Monoclinic Zn3Hg3Se4Te2 from first principles

This crystal was built from Cd3Se2Te (P31m; itself made from CdSe by substitution) by replacing Cd by Hg, then replacing 50% of the Hg by Zn in an ordered pattern.

VASP relaxed the cell in r2SCAN, with PBE PAW potentials (Zn, Se, Te, Hg), a 450 eV cutoff, Gaussian smearing of 0.02 eV. That geometry also served for the hybrid HSE06 (VASP). A copy was also relaxed with PBEsol (VASP) and the machine-learned potential MACE-MPA-0.

Computing times, on virtual CPUs of a shared Intel Xeon server
Method | k-points | One run
r2SCAN (VASP) | 4×4×4 | not given
r2SCAN (GPAW) | 4×4×4 | 11 min on 8 CPUs
PBEsol (VASP) | 4×4×4 | not given
M06 (VASP) | 2×2×2 | not given
HSE06 (VASP) | 2×2×2 | not given
MACE-MPA-0 | n/a | under 1 s on 1 CPU
One run is the wall time to compute the 12-atom cell from scratch, at fixed geometry with those k-points, plus any analysis of its bands, orbitals and charges, which differs between methods.

Spin-orbit coupling is left out of the properties listed below, though the crystal holds Hg and Te.

Method | Band gap (eV) | Formation energy (eV/atom) | Volume per atom (Å³)
r2SCAN | 0.14 | −0.453 | 27.87
HSE06 | 0.63 | n/a | n/a
PBEsol | 0.00 | −0.345 | 27.30
MACE-MPA-0 | n/a | −0.396 | 29.07

The r2SCAN gap is so narrow that the bands may be crossed or inverted. M06 typically makes a semiconductor's gap 0.5 eV too wide. The hybrid M06 in the program VASP disagrees on the band gap, giving 1.16 eV.

At 0 K, MACE-MPA-0 finds no imaginary vibration at the zone centre. Its r2SCAN energy of mixing from Hg3Se2Te and Zn3Se2Te in the P31m structure is +17 meV/atom.

Monoclinic, Cm (No. 8), with a = 7.374 Å, b = 12.862 Å, c = 7.054 Å, β = 90.3°
Se 2a (0.353, 0, 0.361), 4b (0.327, 0.3252, 0.392), 2a (0.016, 0, 0.890)
Zn 4b (0.499, 0.1645, 0.480), 2a (0.322, 0, 0.013)
Hg 4b (0.335, 0.3340, 0.013), 2a (0.011, 0, 0.509)
Te 4b (0.488, 0.1564, 0.856)